Relaxed structures: Cs2ZnS2

Biaxial strain was applied to Cs2ZnS2 in the (001) plane. Positive strain is tensile. Indices refer to the conventional cell of the ordered crystal (Ibam). The atoms and the rest of the lattice relaxed, so that the only stress is the imposed one.

Cs2ZnS2 (Ibam), relaxed in LDA (GPAW):
{"group": "Ibam", "cell": {"a": 6.993, "b": 13.518, "c": 6.221}, "sites": [["Cs", "8j", 0.1671, 0.3512, 0.5], ["S", "8j", 0.1736, 0.0934, 0.5], ["Zn", "4a", 0, 0, 0.25]]}

Cs2ZnS2 (Ibam), +1.5% biaxial strain in the (001) plane, relaxed in LDA (GPAW):
{"group": "Ibam", "cell": {"a": 7.098, "b": 13.719, "c": 6.181}, "sites": [["Cs", "8j", 0.1694, 0.3521, 0.5], ["S", "8j", 0.1723, 0.0928, 0.5], ["Zn", "4a", 0, 0, 0.25]]}

Cs2ZnS2 (Ibam), +3% biaxial strain in the (001) plane, relaxed in LDA (GPAW):
{"group": "Ibam", "cell": {"a": 7.203, "b": 13.922, "c": 6.144}, "sites": [["Cs", "8j", 0.1722, 0.3531, 0.5], ["S", "8j", 0.1708, 0.092, 0.5], ["Zn", "4a", 0, 0, 0.25]]}

Cs2ZnS2 (Ibam), +4.5% biaxial strain in the (001) plane, relaxed in LDA (GPAW):
{"group": "Ibam", "cell": {"a": 7.308, "b": 14.125, "c": 6.115}, "sites": [["Cs", "8j", 0.1757, 0.3543, 0.5], ["S", "8j", 0.1692, 0.0911, 0.5], ["Zn", "4a", 0, 0, 0.25]]}

Cs2ZnS2 (Ibam), +4.5% biaxial strain in the (001) plane, other dimensions held, relaxed in LDA (GPAW):
{"group": "Ibam", "cell": {"a": 7.308, "b": 14.125, "c": 6.221}, "sites": [["Cs", "8j", 0.1779, 0.3548, 0.5], ["S", "8j", 0.1678, 0.0906, 0.5], ["Zn", "4a", 0, 0, 0.25]]}
